Relaxed structures: Ag3Cu4

Films of Ag3Cu4 with (11-20) faces were cut to different thicknesses. Each has the bulk's composition, and bare surfaces. The in-plane lattice was held at the bulk's, and all atoms relaxed.

Ag3Cu4 (R-3m), relaxed in PBEsol:
{"group": "R-3m", "cell": {"a": 2.719, "c": 45.296}, "sites": [["Ag", "3a", 0, 0, 0], ["Ag", "6c", 0, 0, 0.2791], ["Cu", "6c", 0, 0, 0.1452], ["Cu", "6c", 0, 0, 0.4359]]}

The (11-20) surface of Ag3Cu4 (R-3m), 4.1 Å film, relaxed in r2SCAN:
21
Lattice="15.3091 0.0146 0 -0.4948 4.7195 0 0 0 15.7267" pbc="T T F"
Ag 2.352 0.911 6.415
Ag -0.247 2.36 6.393
Ag 12.463 3.823 6.415
Cu 10.61 0.436 6.692
Cu 8.488 1.73 6.7
Cu 6.327 3.004 6.7
Cu 4.205 4.298 6.692
Ag 0 0 7.863
Cu 6.584 0.658 7.863
Ag 12.772 1.476 7.863
Cu 4.415 1.921 7.863
Cu 10.399 2.813 7.863
Ag 2.042 3.258 7.863
Cu 8.231 4.076 7.863
Cu 10.61 0.436 9.035
Cu 8.488 1.73 9.027
Cu 6.327 3.004 9.027
Cu 4.205 4.298 9.035
Ag 2.352 0.911 9.312
Ag -0.247 2.36 9.334
Ag 12.463 3.823 9.312

The (11-20) surface of Ag3Cu4 (R-3m), 4.1 Å film, relaxed in PBEsol:
21
Lattice="15.1793 0.0131 0 -0.491 4.6834 0 0 0 15.7267" pbc="T T F"
Ag 2.31 0.91 6.436
Ag -0.246 2.342 6.414
Ag 12.378 3.786 6.436
Cu 10.54 0.426 6.691
Cu 8.422 1.714 6.699
Cu 6.267 2.982 6.699
Cu 4.148 4.27 6.691
Ag 0 0 7.863
Cu 6.521 0.653 7.863
Ag 12.677 1.456 7.863
Cu 4.359 1.912 7.863
Cu 10.329 2.784 7.863
Ag 2.011 3.241 7.863
Cu 8.167 4.044 7.863
Cu 10.54 0.426 9.035
Cu 8.422 1.714 9.027
Cu 6.267 2.982 9.027
Cu 4.148 4.27 9.035
Ag 2.31 0.91 9.291
Ag -0.246 2.342 9.312
Ag 12.378 3.786 9.291

The (11-20) surface of Ag3Cu4 (R-3m), 5.5 Å film, relaxed in r2SCAN:
28
Lattice="15.3091 0.0146 0 -0.4948 4.7195 0 0 0 17.0901" pbc="T T F"
Ag -0.247 2.36 6.314
Ag 2.367 0.851 6.381
Ag 12.448 3.883 6.381
Cu 10.631 0.511 6.838
Cu 4.184 4.223 6.838
Cu 8.492 1.76 6.855
Cu 6.322 2.974 6.855
Ag 0 0 7.714
Cu 6.568 0.623 7.827
Ag 12.807 1.545 7.763
Cu 4.389 1.853 7.816
Cu 10.426 2.881 7.816
Ag 2.007 3.189 7.763
Cu 8.247 4.111 7.827
Cu 10.673 0.521 9.274
Ag 2.255 0.83 9.327
Cu 8.494 1.752 9.263
Cu 6.32 2.982 9.263
Ag 12.56 3.904 9.327
Cu 4.141 4.213 9.274
Ag -0.247 2.36 9.376
Cu 6.57 0.614 10.235
Cu 8.245 4.12 10.235
Cu 4.431 1.863 10.252
Cu 10.383 2.871 10.252
Ag 12.695 1.523 10.709
Ag 2.119 3.211 10.709
Ag 0 0 10.776

The (11-20) surface of Ag3Cu4 (R-3m), 5.5 Å film, relaxed in PBEsol:
28
Lattice="15.1793 0.0131 0 -0.491 4.6834 0 0 0 17.0901" pbc="T T F"
Ag -0.246 2.342 6.349
Ag 2.323 0.865 6.408
Ag 12.365 3.831 6.408
Cu 10.557 0.487 6.829
Cu 8.426 1.739 6.849
Cu 6.263 2.957 6.849
Cu 4.132 4.21 6.829
Ag 0 0 7.737
Cu 6.507 0.624 7.835
Ag 12.706 1.508 7.779
Cu 4.335 1.856 7.825
Cu 10.353 2.84 7.825
Ag 1.982 3.188 7.779
Cu 8.181 4.073 7.835
Cu 10.599 0.498 9.265
Ag 2.228 0.846 9.311
Cu 8.427 1.731 9.255
Cu 6.262 2.965 9.255
Ag 12.46 3.85 9.311
Cu 4.089 4.198 9.265
Ag -0.246 2.342 9.353
Cu 6.508 0.616 10.241
Cu 8.18 4.081 10.241
Cu 4.377 1.868 10.261
Cu 10.311 2.829 10.261
Ag 0 0 10.741
Ag 12.611 1.489 10.682
Ag 2.078 3.207 10.682

The (11-20) surface of Ag3Cu4 (R-3m), 6.8 Å film, relaxed in r2SCAN:
35
Lattice="15.3091 0.0146 0 -0.4948 4.7195 0 0 0 18.4534" pbc="T T F"
Ag 2.422 0.906 6.335
Ag -0.247 2.36 6.257
Ag 12.392 3.828 6.335
Cu 10.582 0.448 6.828
Cu 4.232 4.286 6.828
Cu 8.482 1.745 6.86
Cu 6.333 2.989 6.86
Ag 0 0 7.674
Ag 12.781 1.497 7.725
Ag 2.033 3.237 7.725
Cu 4.408 1.898 7.917
Cu 10.407 2.836 7.917
Cu 6.58 0.643 7.956
Cu 8.234 4.091 7.956
Cu 10.659 0.483 9.227
Ag 2.283 0.871 9.227
Cu 8.507 1.749 9.227
Ag -0.247 2.36 9.227
Cu 6.308 2.985 9.227
Ag 12.531 3.863 9.227
Cu 4.155 4.251 9.227
Cu 6.58 0.643 10.498
Cu 4.408 1.898 10.537
Cu 10.407 2.836 10.537
Cu 8.234 4.091 10.498
Ag 12.781 1.497 10.728
Ag 2.033 3.237 10.728
Ag 0 0 10.78
Cu 10.582 0.448 11.625
Cu 8.482 1.745 11.593
Cu 6.333 2.989 11.593
Cu 4.232 4.286 11.625
Ag 2.422 0.906 12.118
Ag 12.392 3.828 12.118
Ag -0.247 2.36 12.196

The (11-20) surface of Ag3Cu4 (R-3m), 6.8 Å film, relaxed in PBEsol:
35
Lattice="15.1793 0.0131 0 -0.491 4.6834 0 0 0 18.4534" pbc="T T F"
Ag -0.246 2.342 6.298
Ag 2.371 0.911 6.371
Ag 12.318 3.785 6.371
Cu 10.513 0.429 6.828
Cu 4.175 4.267 6.828
Cu 8.416 1.725 6.861
Cu 6.273 2.972 6.861
Ag 0 0 7.698
Ag 12.685 1.47 7.748
Ag 2.003 3.226 7.748
Cu 4.351 1.896 7.926
Cu 10.337 2.801 7.926
Cu 6.518 0.642 7.963
Cu 8.171 4.055 7.963
Cu 10.588 0.467 9.227
Ag 2.248 0.878 9.227
Cu 8.439 1.729 9.227
Ag -0.246 2.342 9.227
Cu 6.249 2.967 9.227
Ag 12.44 3.819 9.227
Cu 4.1 4.23 9.227
Cu 6.518 0.642 10.491
Cu 4.351 1.896 10.528
Cu 10.337 2.801 10.528
Cu 8.171 4.055 10.491
Ag 12.685 1.47 10.705
Ag 2.003 3.226 10.705
Ag 0 0 10.755
Cu 10.513 0.429 11.626
Cu 8.416 1.725 11.592
Cu 6.273 2.972 11.592
Cu 4.175 4.267 11.626
Ag 2.371 0.911 12.083
Ag 12.318 3.785 12.083
Ag -0.246 2.342 12.156
